Relaxed structures: CsAg2RhF6

A uniaxial stress strained CsAg2RhF6 along [11-20]. Positive strain is tensile. Indices refer to the conventional cell of the ordered crystal (R-3). The atoms and the rest of the lattice relaxed, so that the only stress is the imposed one.

CsAg2RhF6 (R-3), relaxed in r2SCAN+rVV10+SOC (our DFT code):
{"group": "R-3", "cell": {"a": 6.377, "c": 14.575}, "sites": [["Ag", "6c", 0, 0, 0.2787], ["Cs", "3a", 0, 0, 0], ["F", "18f", 0.0421, 0.2714, 0.4207], ["Rh", "3b", 0, 0, 0.5]]}

CsAg2RhF6 (R-3), relaxed in rev-vdW-DF2 (CP2K):
{"group": "R-3", "cell": {"a": 6.473, "c": 14.778}, "sites": [["Ag", "6c", 0, 0, 0.2737], ["Cs", "3a", 0, 0, 0], ["F", "18f", 0.0389, 0.2696, 0.4209], ["Rh", "3b", 0, 0, 0.5]]}

CsAg2RhF6 (R-3), -0.8% uniaxial strain along [11-20], relaxed in r2SCAN (our DFT code):
{"group": "P-1", "cell": {"a": 6.192, "b": 6.214, "c": 6.225, "alpha": 61.99, "beta": 62.12, "gamma": 61.49}, "sites": [["Ag", "2i", 0.284, 0.2852, 0.2816], ["Cs", "1a", 0, 0, 0], ["F", "2i", 0.1482, 0.6497, 0.4672], ["F", "2i", 0.3564, 0.5315, 0.8483], ["F", "2i", 0.4662, 0.1521, 0.6445], ["Rh", "1h", 0.5, 0.5, 0.5]]}

CsAg2RhF6 (R-3), -0.8% uniaxial strain along [11-20], relaxed in PBEsol (our DFT code):
{"group": "P-1", "cell": {"a": 6.2, "b": 6.222, "c": 6.232, "alpha": 61.17, "beta": 61.3, "gamma": 60.69}, "sites": [["Ag", "2i", 0.2861, 0.2873, 0.2837], ["Cs", "1a", 0, 0, 0], ["F", "2i", 0.1482, 0.6515, 0.4655], ["F", "2i", 0.3552, 0.5339, 0.8481], ["F", "2i", 0.4639, 0.1523, 0.6464], ["Rh", "1h", 0.5, 0.5, 0.5]]}

CsAg2RhF6 (R-3), -0.8% uniaxial strain along [11-20], relaxed in r2SCAN+rVV10+SOC (our DFT code):
{"group": "P-1", "cell": {"a": 6.078, "b": 6.102, "c": 6.12, "alpha": 63.07, "beta": 63.21, "gamma": 62.59}, "sites": [["Ag", "2i", 0.2795, 0.2808, 0.2765], ["Cs", "1a", 0, 0, 0], ["F", "2i", 0.1469, 0.654, 0.4627], ["F", "2i", 0.3521, 0.5357, 0.8495], ["F", "2i", 0.4614, 0.1508, 0.6483], ["Rh", "1h", 0.5, 0.5, 0.5]]}

CsAg2RhF6 (R-3), -0.8% uniaxial strain along [11-20], relaxed in rev-vdW-DF2 (CP2K):
{"group": "P-1", "cell": {"a": 6.175, "b": 6.189, "c": 6.206, "alpha": 63.03, "beta": 63.13, "gamma": 62.56}, "sites": [["Ag", "2i", 0.2737, 0.2754, 0.272], ["Cs", "1a", 0, 0, 0], ["F", "2i", 0.1497, 0.654, 0.4592], ["F", "2i", 0.3495, 0.5398, 0.8478], ["F", "2i", 0.4583, 0.1523, 0.6511], ["Rh", "1h", 0.5, 0.5, 0.5]]}

CsAg2RhF6 (R-3), +0.8% uniaxial strain along [11-20], relaxed in r2SCAN (our DFT code):
{"group": "P-1", "cell": {"a": 6.185, "b": 6.194, "c": 6.218, "alpha": 62.56, "beta": 61.94, "gamma": 62.07}, "sites": [["Ag", "2i", 0.285, 0.2814, 0.2826], ["Cs", "1a", 0, 0, 0], ["F", "2i", 0.1498, 0.4663, 0.6477], ["F", "2i", 0.3529, 0.8507, 0.5316], ["F", "2i", 0.4677, 0.6421, 0.153], ["Rh", "1h", 0.5, 0.5, 0.5]]}

CsAg2RhF6 (R-3), +0.8% uniaxial strain along [11-20], relaxed in PBEsol (our DFT code):
{"group": "P-1", "cell": {"a": 6.191, "b": 6.201, "c": 6.223, "alpha": 61.77, "beta": 61.16, "gamma": 61.28}, "sites": [["Ag", "2i", 0.2871, 0.2834, 0.2846], ["Cs", "1a", 0, 0, 0], ["F", "2i", 0.1497, 0.4643, 0.6495], ["F", "2i", 0.3516, 0.8505, 0.5338], ["F", "2i", 0.4651, 0.6437, 0.1533], ["Rh", "1h", 0.5, 0.5, 0.5]]}

CsAg2RhF6 (R-3), +0.8% uniaxial strain along [11-20], relaxed in r2SCAN+rVV10+SOC (our DFT code):
{"group": "P-1", "cell": {"a": 6.071, "b": 6.087, "c": 6.114, "alpha": 63.6, "beta": 62.96, "gamma": 63.1}, "sites": [["Ag", "2i", 0.2808, 0.2765, 0.2778], ["Cs", "1a", 0, 0, 0], ["F", "2i", 0.1483, 0.4613, 0.6518], ["F", "2i", 0.3481, 0.8521, 0.5358], ["F", "2i", 0.4632, 0.6459, 0.1519], ["Rh", "1h", 0.5, 0.5, 0.5]]}

CsAg2RhF6 (R-3), +0.8% uniaxial strain along [11-20], relaxed in rev-vdW-DF2 (CP2K):
{"group": "P-1", "cell": {"a": 6.163, "b": 6.175, "c": 6.193, "alpha": 63.67, "beta": 63.04, "gamma": 63.18}, "sites": [["Ag", "2i", 0.2746, 0.2718, 0.273], ["Cs", "1a", 0, 0, 0], ["F", "2i", 0.1505, 0.4584, 0.6539], ["F", "2i", 0.348, 0.8496, 0.5399], ["F", "2i", 0.4592, 0.6498, 0.1534], ["Rh", "1h", 0.5, 0.5, 0.5]]}

CsAg2RhF6 (R-3), +1.6% uniaxial strain along [11-20], relaxed in r2SCAN (our DFT code):
{"group": "P-1", "cell": {"a": 6.166, "b": 6.182, "c": 6.232, "alpha": 63.1, "beta": 61.85, "gamma": 62.11}, "sites": [["Ag", "2i", 0.2866, 0.2795, 0.2817], ["Cs", "1a", 0, 0, 0], ["F", "2i", 0.1488, 0.4652, 0.6494], ["F", "2i", 0.3515, 0.8521, 0.5306], ["F", "2i", 0.4681, 0.6383, 0.1552], ["Rh", "1h", 0.5, 0.5, 0.5]]}

CsAg2RhF6 (R-3), +1.6% uniaxial strain along [11-20], relaxed in PBEsol (our DFT code):
{"group": "P-1", "cell": {"a": 6.171, "b": 6.188, "c": 6.236, "alpha": 62.31, "beta": 61.1, "gamma": 61.33}, "sites": [["Ag", "2i", 0.2887, 0.2815, 0.2836], ["Cs", "1a", 0, 0, 0], ["F", "2i", 0.1487, 0.4634, 0.6517], ["F", "2i", 0.3503, 0.8521, 0.5326], ["F", "2i", 0.4651, 0.6398, 0.1557], ["Rh", "1h", 0.5, 0.5, 0.5]]}

CsAg2RhF6 (R-3), +1.6% uniaxial strain along [11-20], relaxed in r2SCAN+rVV10+SOC (our DFT code):
{"group": "P-1", "cell": {"a": 6.047, "b": 6.075, "c": 6.132, "alpha": 64.12, "beta": 62.86, "gamma": 63.11}, "sites": [["Ag", "2i", 0.2829, 0.2744, 0.2768], ["Cs", "1a", 0, 0, 0], ["F", "2i", 0.1474, 0.4598, 0.6532], ["F", "2i", 0.3458, 0.8537, 0.5345], ["F", "2i", 0.4639, 0.6419, 0.1541], ["Rh", "1h", 0.5, 0.5, 0.5]]}

CsAg2RhF6 (R-3), +1.6% uniaxial strain along [11-20], relaxed in rev-vdW-DF2 (CP2K):
{"group": "P-1", "cell": {"a": 6.121, "b": 6.173, "c": 6.233, "alpha": 64.01, "beta": 62.85, "gamma": 63.29}, "sites": [["Ag", "2i", 0.2773, 0.2692, 0.2736], ["Cs", "1a", 0, 0, 0], ["F", "2i", 0.1482, 0.4569, 0.6529], ["F", "2i", 0.3437, 0.8505, 0.5387], ["F", "2i", 0.4632, 0.6413, 0.1553], ["Rh", "1h", 0.5, 0.5, 0.5]]}

CsAg2RhF6 (R-3), +1.6% uniaxial strain along [11-20], other dimensions held, relaxed in r2SCAN (our DFT code):
{"group": "P-1", "cell": {"a": 6.205, "b": 6.232, "c": 6.232, "alpha": 62.82, "beta": 62.15, "gamma": 62.15}, "sites": [["Ag", "2i", 0.2858, 0.2836, 0.2817], ["Cs", "1a", 0, 0, 0], ["F", "2i", 0.1502, 0.6458, 0.4683], ["F", "2i", 0.3557, 0.5292, 0.8499], ["F", "2i", 0.4692, 0.1534, 0.6389], ["Rh", "1h", 0.5, 0.5, 0.5]]}

CsAg2RhF6 (R-3), +1.6% uniaxial strain along [11-20], other dimensions held, relaxed in PBEsol (our DFT code):
{"group": "P-1", "cell": {"a": 6.211, "b": 6.237, "c": 6.237, "alpha": 62.03, "beta": 61.36, "gamma": 61.36}, "sites": [["Ag", "2i", 0.2878, 0.2856, 0.2837], ["Cs", "1a", 0, 0, 0], ["F", "2i", 0.1502, 0.6477, 0.4664], ["F", "2i", 0.3546, 0.5315, 0.8497], ["F", "2i", 0.4666, 0.1538, 0.6405], ["Rh", "1h", 0.5, 0.5, 0.5]]}

CsAg2RhF6 (R-3), +1.6% uniaxial strain along [11-20], other dimensions held, relaxed in r2SCAN+rVV10+SOC (our DFT code):
{"group": "P-1", "cell": {"a": 6.096, "b": 6.123, "c": 6.123, "alpha": 63.9, "beta": 63.21, "gamma": 63.21}, "sites": [["Ag", "2i", 0.2815, 0.279, 0.2771], ["Cs", "1a", 0, 0, 0], ["F", "2i", 0.149, 0.6504, 0.4634], ["F", "2i", 0.351, 0.5332, 0.8515], ["F", "2i", 0.4646, 0.1521, 0.643], ["Rh", "1h", 0.5, 0.5, 0.5]]}

CsAg2RhF6 (R-3), +1.6% uniaxial strain along [11-20], other dimensions held, relaxed in rev-vdW-DF2 (CP2K):
{"group": "P-1", "cell": {"a": 6.183, "b": 6.211, "c": 6.211, "alpha": 63.92, "beta": 63.24, "gamma": 63.24}, "sites": [["Ag", "2i", 0.2769, 0.2741, 0.2726], ["Cs", "1a", 0, 0, 0], ["F", "2i", 0.1508, 0.6541, 0.4599], ["F", "2i", 0.3491, 0.5374, 0.8495], ["F", "2i", 0.4589, 0.1552, 0.641], ["Rh", "1h", 0.5, 0.5, 0.5]]}
